Computed properties of La2Ag2SiGa (P3m1)

This crystal was modelled from La2Ag2SiSn (P3m1) by replacing Sn by Ga.

The DFT code relaxed the cell in r2SCAN, with the DFT code's soft PAW datasets, plane waves to 500 eV, Gaussian smearing of 0.1 eV. A copy was also relaxed with PBEsol.

Computing times, on virtual CPUs of a shared AMD EPYC server
Method | k-points | One run
r2SCAN | 9×9×5 | 68 s on 1 CPU
PBEsol | 9×9×5 | 42 s on 1 CPU
r2SCAN+SOC | 9×9×5 | 2.3 min on 1 CPU
HSE06 | 7×7×4 | 84 s on 4 CPUs
HSE03 | 7×7×4 | 66 s on 4 CPUs
One run is the wall time to compute the 6-atom cell from scratch, at fixed geometry with those k-points, plus any analysis of its bands, orbitals and charges, which differs between methods.

The plasma energy is the unscreened one, from the bands' slopes on the Fermi surface, which was sampled on a fine grid of its own, and not on the k-mesh. It is not the plasmon's energy, which is shifted by transitions between bands. Among metals that have been measured, Drude fits to optical data mostly come within 10% of such values for simple and noble metals. They are up to about 40% lower for transition metals and their compounds, and lower still for strongly correlated ones. The mean over directions is a root mean square, and can be far from the value in any one direction: here the values in the basal plane and along c differ by a factor of up to 1.7. The product ρλ of resistivity and mean free path follows from the Fermi surface alone, which was sampled on a fine grid of its own, and not on the k-mesh. It assumes one mean free path λ for all electrons, and gives neither ρ nor λ by itself. The smaller it is, the less resistivity a thin film's or wire's surfaces add. As a guide to real films it is rough: among metals that have been measured, fits to resistivity against thickness match it for some, and are larger for most, at times tenfold. The mean over directions is a harmonic one, and can be far from the value in any one direction: here the values in the basal plane and along c differ by a factor of up to 3.0.

Property | r2SCAN | PBEsol
Formation energy (eV/atom) | −0.550 | −0.510
Volume per atom (Å³) | 24.26 | 23.17
Drude plasma energy (mean over directions), in eV | 2.69 | 2.62
Resistivity times mean free path, ρλ (mean over directions), in 10⁻¹⁶ Ω m² | 28.7 | 19.6

It has no band gap in r2SCAN. It has none in HSE06 or HSE03 either.

At 0 K, PBEsol finds an imaginary vibration in a supercell of 108 atoms, which may only come from too few k-points.

The crystal is trigonal (P3m1). Its primitive cell in extended XYZ format, in Å:
6
Lattice="4.4954 0 0 -2.2477 3.8932 0 0 0 8.3163" pbc="T T T"
Si 2.248 1.298 2.157
Ag 0 2.595 1.887
Ag 2.248 1.298 6.082
Ga 0 2.595 6.327
La 0 0 8.28
La 0 0 4.015